Ba2SrCaS4 (P2/m)

The starting structure is a calculated one from the Alexandria database (agm004829708).

How was it computed?
Structure relaxed by HSE06 in our DFT code. Also run on that structure: HLE16 (VASP). Relaxed separately: the machine-learned potential PET-MAD-S 1.6 and PBEsol (our DFT code).

Computing times, on virtual CPUs of a shared AMD EPYC server
Method | k-points | One run
HSE06 (our DFT code) | 3×6×3 | 44 s on 2 CPUs
HSE06 (VASP) | 2×3×2 | not given
PBEsol (our DFT code) | 3×6×3 | 25 s on 1 CPU
r2SCAN (our DFT code) | 3×6×3 | 36 s on 1 CPU
HLE16 (VASP) | 3×6×3 | not given
mBJ (VASP) | 3×6×3 | not given
HSEsol (VASP) | 2×3×2 | not given
PET-MAD-S 1.6 | n/a | under 1 s on 1 CPU
One run is the wall time to compute the 8-atom cell from scratch, at fixed geometry with those k-points, plus any analysis of its bands, orbitals and charges, which differs between methods. Semilocal runs correct the energies, forces and stresses of HSE06 (VASP) and HSEsol (VASP) for a coarse k-mesh, and a single run's time leaves them out.

The formation energy's elemental references include the S8 molecule. HLE16 is the GGA HCTH with its exchange raised by a quarter and its correlation halved, for band gaps.

What does the calculation predict?
Property | Method and value
Formation energy (eV/atom) | HSE06 gives −2.288, PET-MAD-S 1.6 gives −2.460, PBEsol gives −2.155
Mean static permittivity | PBEsol gives 13.8
Bulk modulus (GPa) | PET-MAD-S 1.6 gives 51, PBEsol gives 51
Mean electronic permittivity | PBEsol gives 5.09, HLE16 gives 3.97
Shear modulus (GPa) | PET-MAD-S 1.6 gives 32, PBEsol gives 30

What is known of its stability?
At 0 K, PBEsol finds no imaginary vibration at the zone centre.

Where are the atoms?
The crystal is monoclinic (P2/m). Its primitive cell in extended XYZ format, in Å:
8
Lattice="7.5116 0 0.0003 0 4.3381 0 -2.5027 0 7.1126" pbc="T T T"
S 0.043 0 5.206
S 4.966 0 1.906
S 1.292 2.169 1.929
S 3.717 2.169 5.183
Ca 2.504 0 3.556
Sr -1.251 2.169 3.556
Ba 0 0 0
Ba 3.756 2.169 0

Ba has 6 S at 3.13 to 3.18 Å; Sr has 6 S at 3.02 Å; Ca has 6 S at 2.96 to 2.97 Å.